Tetragonal Ag2AlGaTe4 from first principles

Ag2AlGaTe4 was built from AgAlTe2 (I-42d) by replacing 50% of the Al by Ga in an ordered pattern.

Structure relaxed by PBE in our DFT code. Also run on that structure: the hybrid PBE0@PBE (GPAW) and MS2 (GPAW). Relaxed separately: the machine-learned potential MACE-MPA-0.

Computing times, on virtual CPUs of a shared Intel Xeon (Granite Rapids) server
Method | k-points | One run
PBE (our DFT code) | 5×5×5 | not given
MS2 (GPAW) | 5×5×5 | 4.9 min on 2 CPUs
PBE0@PBE (GPAW) | 3×3×3 | 2.2 min on 2 CPUs
MACE-MPA-0 | n/a | under 1 s on 1 CPU
One run is the wall time to compute the 8-atom cell from scratch, at fixed geometry with those k-points, plus any analysis of its bands, orbitals and charges, which differs between methods.

Spin-orbit coupling is left out of the properties listed below, though the crystal holds Te.

The crystal is tetragonal (I-4). Its primitive cell in JSON:
{"lattice_angstrom": [[-3.2043, 3.2043, 6.143], [3.2043, -3.2043, 6.143], [3.2043, 3.2043, -6.143]], "species": ["Ga", "Al", "Ag", "Ag", "Te", "Te", "Te", "Te"], "fractional": [[0.5, 0.5, 0.0], [0.25, 0.75, 0.5], [0.0, 0.0, 0.0], [0.75, 0.25, 0.5], [0.1425, 0.1232, 0.5173], [0.8768, 0.3942, 0.0194], [0.3748, 0.8575, 0.9806], [0.6058, 0.6252, 0.4827]]}

Al has 4 Te at 2.66 Å; Ga has 4 Te at 2.68 Å; Ag has 4 Te at 2.81 Å.

Property | Method and value
Band gap (eV) | PBE gives 0.57, PBE0@PBE gives 2.00, MS2 gives 0.87
Formation energy (eV/atom) | PBE gives −0.323, MACE-MPA-0 gives −0.357
Volume per atom (Å³) | PBE gives 31.54, MACE-MPA-0 gives 31.73
Bulk modulus (GPa) | PBE gives 41, MACE-MPA-0 gives 38
Harmonic-mean electron mass (m_e) | PBE gives 0.069, MS2 gives 0.095
Harmonic-mean hole mass (m_e) | PBE gives 0.16, MS2 gives 0.22

In PBE the gap is direct; the valence edge is mainly Te p.

At 0 K, PBE finds no imaginary vibration at the zone centre.